Crystal record: Ti3VCN3 (R3m)

This crystal was built from Ti3NbCN3 (R3m; itself made from TiN by substitution) by replacing Nb by V.

PBEsol: plane-wave DFT, gave the structure
PET-MAD-S 1.6: machine-learned potential, relaxed for itself

Computing times, on virtual CPUs of a shared AMD EPYC server
Method | k-points | One run
PBEsol | 15×15×15 | 2 min on 1 CPU
r2SCAN | 15×15×15 | 3 min on 1 CPU
HSE06 | 12×12×12 | 62 s on 16 CPUs
HSEsol | 12×12×12 | 60 s on 16 CPUs
PET-MAD-S 1.6 | n/a | under 1 s on 1 CPU
One run is the wall time to compute the 8-atom cell from scratch, at fixed geometry with those k-points, plus any analysis of its bands, orbitals and charges, which differs between methods.

The formation energy's elemental references include diamond-cubic C. The resistivity is only the part that phonons cause in a perfect, ordered crystal, by the Boltzmann equation with harmonic phonons and no thermal expansion. In tests, half of 74 compounds measured 1.1 to 2 times r2SCAN's value, or 1.2 to 2.1 times PBEsol's, in part from their defects. A quarter measured more, carbides often several times as much, and a few about a third less than was computed. With a mean free path under about 3 nm a real metal's resistivity begins to saturate. That is left out, and may be why PBEsol puts titanium's and vanadium's about 25% high. The mean over directions is the inverse of the mean conductivity, and is near a polycrystal's value.

data_Ti3VCN3
_symmetry_space_group_name_H-M 'R3m'
_symmetry_Int_Tables_number 160
_cell_length_a 2.961
_cell_length_b 2.961
_cell_length_c 29.033
_cell_angle_alpha 90
_cell_angle_beta 90
_cell_angle_gamma 120
loop_
_atom_site_label
_atom_site_fract_x
_atom_site_fract_y
_atom_site_fract_z
C1 0 0 0.877
N1 0 0 0.6246
N2 0 0 0.1248
N3 0 0 0.3742
Ti1 0 0 0.9992
Ti2 0 0 0.5018
Ti3 0 0 0.7491
V1 0 0 0.2492

At 0 K, PBEsol finds no imaginary vibration in a supercell of 1000 atoms.

Formation energy (eV/atom): PBEsol gives −1.545, PET-MAD-S 1.6 gives −1.616
Volume per atom (Å³): PBEsol gives 9.18, PET-MAD-S 1.6 gives 9.44
Resistivity from phonons at 300 K (mean over directions), in μΩ cm: PBEsol gives 42.5
Bulk modulus (GPa): PBEsol gives 303, PET-MAD-S 1.6 gives 258

It has no band gap in PBEsol, and the states at the Fermi level are mainly Ti d and V d. It has none in HSE06 or HSEsol either.